Orthorhombic VNbC2 from first principles

VNbC2 was derived from VNbC2 (R-3m) by rearranging the V and Nb atoms into a pattern of space group Imma.

Method
Structure relaxed by PBE in the program VASP. Relaxed separately: the machine-learned potential PET-OMat-S.

Computing times, on virtual CPUs of a shared server
Method | k-points | One run
PBE (VASP) | 6×6×6 | 2.5 min on 6 CPUs
PET-OMat-S | n/a | under 1 s on 1 CPU
One run is the wall time to compute the 16-atom cell from scratch, at fixed geometry with those k-points, plus any analysis of its bands, orbitals and charges, which differs between methods.

The density of states is a broadened average over interpolated bands, and can be 20% or more from the value at the Fermi level itself. The formation energy's elemental references include diamond-cubic C.

Structure
data_VNbC2
_symmetry_space_group_name_H-M 'Imma'
_symmetry_Int_Tables_number 74
_cell_length_a 6.147
_cell_length_b 8.686
_cell_length_c 6.122
_cell_angle_alpha 90
_cell_angle_beta 90
_cell_angle_gamma 90
loop_
_atom_site_label
_atom_site_fract_x
_atom_site_fract_y
_atom_site_fract_z
C1 0 0.25 0.0097
C2 0.25 0.0049 0.25
C3 0 0.25 0.4899
V1 0.25 0.25 0.25
V2 0 0 0.5
Nb1 0 0 0
Nb2 0.25 0.25 0.75

Stability
At 0 K, PET-OMat-S finds it unstable, with imaginary vibration at the zone centre (down to 73i cm⁻¹). In PBE another ordering, of space group R-3m, lies 17 meV/atom lower.

Properties
Formation energy (eV/atom): PBE gives −0.500, PET-OMat-S gives −0.435
Volume per atom (Å³): PBE gives 10.22, PET-OMat-S gives 10.31
Bulk modulus (GPa): PET-OMat-S gives 284
Density of states within 0.4 eV of E_F (states/eV per atom): PBE gives 0.50

It has no band gap in PBE, and the states at the Fermi level are mainly V d and Nb d.